Computed properties of Ga7P4As2Sb (R3m)

The starting structure is that of GaP (F-43m), with 2/7 of the P replaced by As and 1/7 of the P replaced by Sb in one ordered arrangement.

PBE: plane-wave DFT (VASP), gave the structure
PET-OMAD-S+D3(BJ): machine-learned potential, relaxed for itself

Computing times, on virtual CPUs of a shared server
Method | k-points | One run
PBE (VASP) | 7×7×7 | 2.8 min on 6 CPUs
PET-OMAD-S+D3(BJ) | n/a | under 1 s on 1 CPU
One run is the wall time to compute the 14-atom cell from scratch, at fixed geometry with those k-points, plus any analysis of its bands, orbitals and charges, which differs between methods.

The formation energy's elemental references include orthorhombic P.

The crystal is trigonal (R3m). Its primitive cell in extended XYZ format, in Å:
14
Lattice="0 3.4753 -2.0065 0 0 -4.0129 -22.9803 -1.1584 2.0065" pbc="T T T"
P -20.708 2.317 -4.013
P -10.473 2.317 -4.013
P -4 1.158 -2.006
P -0.863 2.317 -4.013
Ga -0.122 0 0
Ga -19.973 0 0
Ga -16.629 1.158 -2.006
Ga -12.838 2.317 -4.013
Ga -9.721 0 0
Ga -6.383 1.158 -2.006
Ga -3.252 2.317 -4.013
As -17.476 0 0
As -7.237 0 0
Sb -13.953 1.158 -2.006

Property | PBE | PET-OMAD-S+D3(BJ)
Formation energy (eV/atom) | −0.323 | −0.271
Volume per atom (Å³) | 22.89 | 21.25
Bulk modulus (GPa) | n/a | 74

It has no band gap in PBE.

At 0 K, PET-OMAD-S+D3(BJ) finds no imaginary vibration in a supercell of 56 atoms.